Relaxed structures: Sc3O

One point defect at a time was put into Sc3O: O vacancy; Sc interstitial. The perfect cell has 24 atoms. Its lattice was held, and the atoms relaxed.

A neutral O vacancy in Sc3O (P63/mcm), 24-atom cell, relaxed in r2SCAN:
{"group": "R-3m", "cell": {"a": 9.771, "c": 15.956}, "sites": [["O", "3b", 0, 0, 0.5], ["O", "6c", 0, 0, 0.1629], ["O", "6c", 0, 0, 0.3327], ["Sc", "18h", 0.1048, 0.2097, 0.2496], ["Sc", "18h", 0.1057, 0.2114, 0.5844], ["Sc", "18h", 0.1082, 0.2163, 0.9145]]}

A neutral O vacancy in Sc3O (P63/mcm), 24-atom cell, relaxed in PBEsol:
{"group": "R-3m", "cell": {"a": 9.662, "c": 15.761}, "sites": [["O", "3b", 0, 0, 0.5], ["O", "6c", 0, 0, 0.1627], ["O", "6c", 0, 0, 0.3325], ["Sc", "18h", 0.1054, 0.2108, 0.2495], ["Sc", "18h", 0.1061, 0.2122, 0.5841], ["Sc", "18h", 0.1087, 0.2173, 0.9147]]}

A neutral Sc interstitial in Sc3O (P63/mcm), 24-atom cell, relaxed in r2SCAN (doubtful: the result may have an error that comes from the set-up or the analysis):
{"group": "R3", "cell": {"a": 9.771, "c": 15.956}, "sites": [["O", "9b", 0.0003, 0.3484, 0.006], ["O", "9b", 0.0046, 0.3506, 0.8367], ["Sc", "3a", 0, 0, 0.9299], ["Sc", "9b", 0.0513, 0.5285, 0.585], ["Sc", "9b", 0.1019, 0.5377, 0.2545], ["Sc", "9b", 0.1068, 0.225, 0.257], ["Sc", "9b", 0.2064, 0.4355, 0.7471], ["Sc", "9b", 0.2126, 0.4389, 0.4271], ["Sc", "9b", 0.214, 0.4396, 0.0894]]}

A neutral Sc interstitial in Sc3O (P63/mcm), 24-atom cell, relaxed in PBEsol (doubtful: the result may have an error that comes from the set-up or the analysis):
{"group": "R3", "cell": {"a": 9.662, "c": 15.761}, "sites": [["O", "9b", 0.0004, 0.3473, 0.3387], ["O", "9b", 0.0043, 0.3493, 0.1694], ["Sc", "3a", 0, 0, 0.2616], ["Sc", "9b", 0.0511, 0.5283, 0.918], ["Sc", "9b", 0.1027, 0.5397, 0.5871], ["Sc", "9b", 0.1071, 0.2248, 0.5896], ["Sc", "9b", 0.2074, 0.4362, 0.0799], ["Sc", "9b", 0.2134, 0.4395, 0.7598], ["Sc", "9b", 0.2155, 0.4406, 0.4223]]}
